Relaxed structures: Hf4PdCu

One point defect at a time was put into Hf4PdCu: Cu vacancy; Pd-on-Cu antisite. The perfect cell has 36 atoms. Its lattice was held, and the atoms relaxed.

Hf4PdCu (Cmmm), relaxed in r2SCAN+D3(BJ)-ATM:
{"group": "Cmmm", "cell": {"a": 4.48, "b": 11.241, "c": 4.479}, "sites": [["Cu", "2c", 0, 0.5, 0.5], ["Hf", "4i", 0, 0.3429, 0], ["Hf", "4j", 0, 0.1587, 0.5], ["Pd", "2a", 0, 0, 0]]}

A neutral Cu vacancy in Hf4PdCu (Cmmm), 36-atom cell, relaxed in r2SCAN:
{"group": "Immm", "cell": {"a": 8.985, "b": 11.27, "c": 13.48}, "sites": [["Cu", "2d", 0, 0.5, 0], ["Cu", "4i", 0, 0, 0.1649], ["Cu", "4j", 0, 0.5, 0.3342], ["Hf", "4g", 0, 0.1608, 0], ["Hf", "4h", 0, 0.3389, 0.5], ["Hf", "8l", 0, 0.156, 0.3332], ["Hf", "8l", 0, 0.3411, 0.1674], ["Hf", "8n", 0.2489, 0.1533, 0.5], ["Hf", "16o", 0.2498, 0.3414, 0.3344], ["Pd", "4e", 0.2491, 0, 0], ["Pd", "8m", 0.2486, 0.5, 0.17]]}

A neutral Cu vacancy in Hf4PdCu (Cmmm), 36-atom cell, relaxed in PBEsol:
{"group": "Immm", "cell": {"a": 8.929, "b": 11.158, "c": 13.388}, "sites": [["Cu", "2d", 0, 0.5, 0], ["Cu", "4i", 0, 0, 0.1645], ["Cu", "4j", 0, 0.5, 0.3339], ["Hf", "4g", 0, 0.1611, 0], ["Hf", "4h", 0, 0.3396, 0.5], ["Hf", "8l", 0, 0.1552, 0.3335], ["Hf", "8l", 0, 0.3411, 0.1676], ["Hf", "8n", 0.2481, 0.1526, 0.5], ["Hf", "16o", 0.2496, 0.3411, 0.3347], ["Pd", "4e", 0.2482, 0, 0], ["Pd", "8m", 0.2474, 0.5, 0.171]]}

A neutral Cu vacancy in Hf4PdCu (Cmmm), 36-atom cell, relaxed in r2SCAN+D3(BJ)-ATM:
{"group": "Immm", "cell": {"a": 8.959, "b": 11.241, "c": 13.441}, "sites": [["Cu", "2b", 0, 0.5, 0.5], ["Cu", "4i", 0, 0, 0.3353], ["Cu", "4j", 0, 0.5, 0.1659], ["Hf", "4g", 0, 0.3391, 0], ["Hf", "4h", 0, 0.1608, 0.5], ["Hf", "8l", 0, 0.1558, 0.1667], ["Hf", "8l", 0, 0.3411, 0.3325], ["Hf", "8n", 0.2486, 0.1531, 0], ["Hf", "16o", 0.2498, 0.3414, 0.1655], ["Pd", "4f", 0.249, 0, 0.5], ["Pd", "8m", 0.2484, 0.5, 0.3298]]}

A neutral Pd-on-Cu antisite in Hf4PdCu (Cmmm), 36-atom cell, relaxed in r2SCAN:
{"group": "Immm", "cell": {"a": 8.985, "b": 11.27, "c": 13.48}, "sites": [["Cu", "2d", 0, 0.5, 0], ["Cu", "4i", 0, 0, 0.1663], ["Cu", "4j", 0, 0.5, 0.3354], ["Hf", "4g", 0, 0.1582, 0], ["Hf", "4h", 0, 0.3405, 0.5], ["Hf", "8l", 0, 0.1587, 0.3321], ["Hf", "8l", 0, 0.3415, 0.1669], ["Hf", "8n", 0.2477, 0.3428, 0], ["Hf", "16o", 0.2497, 0.3427, 0.3336], ["Pd", "2c", 0, 0, 0.5], ["Pd", "4e", 0.2473, 0.5, 0.5], ["Pd", "8m", 0.2499, 0.5, 0.1672]]}

A neutral Pd-on-Cu antisite in Hf4PdCu (Cmmm), 36-atom cell, relaxed in PBEsol:
{"group": "Immm", "cell": {"a": 8.929, "b": 11.158, "c": 13.388}, "sites": [["Cu", "2d", 0, 0.5, 0], ["Cu", "4i", 0, 0, 0.1665], ["Cu", "4j", 0, 0.5, 0.3355], ["Hf", "4g", 0, 0.1578, 0], ["Hf", "4h", 0, 0.3405, 0.5], ["Hf", "8l", 0, 0.1586, 0.3321], ["Hf", "8l", 0, 0.3419, 0.1669], ["Hf", "8n", 0.2475, 0.3427, 0], ["Hf", "16o", 0.2498, 0.3427, 0.3336], ["Pd", "2c", 0, 0, 0.5], ["Pd", "4e", 0.247, 0.5, 0.5], ["Pd", "8m", 0.2496, 0, 0.3331]]}

A neutral Pd-on-Cu antisite in Hf4PdCu (Cmmm), 36-atom cell, relaxed in r2SCAN+D3(BJ)-ATM:
{"group": "Immm", "cell": {"a": 8.959, "b": 11.241, "c": 13.441}, "sites": [["Cu", "2b", 0, 0.5, 0.5], ["Cu", "4i", 0, 0, 0.3337], ["Cu", "4j", 0, 0.5, 0.1646], ["Hf", "4g", 0, 0.3404, 0], ["Hf", "4h", 0, 0.1581, 0.5], ["Hf", "8l", 0, 0.1586, 0.1679], ["Hf", "8l", 0, 0.3416, 0.3331], ["Hf", "8n", 0.2476, 0.3428, 0.5], ["Hf", "16o", 0.2497, 0.3426, 0.1664], ["Pd", "2a", 0, 0, 0], ["Pd", "4f", 0.2474, 0.5, 0], ["Pd", "8m", 0.2498, 0.5, 0.3328]]}
